Relaxed structures: HfN

The crystal structure of HfN was changed from P63/mmc to NiAs type, WC type, rocksalt or zinc blende. The composition was held, and the atoms and the lattice relaxed within each structure's symmetry.

HfN (P-6m2), relaxed in PBEsol (VASP):
{"group": "P-6m2", "cell": {"a": 3.06, "c": 2.872}, "sites": [["Hf", "1a", 0, 0, 0], ["N", "1d", "1/3", "2/3", 0.5]]}

HfN (F-43m), relaxed in PBEsol (VASP):
{"group": "F-43m", "cell": {"a": 4.86}, "sites": [["Hf", "4a", 0, 0, 0], ["N", "4d", 0.25, 0.25, 0.75]]}
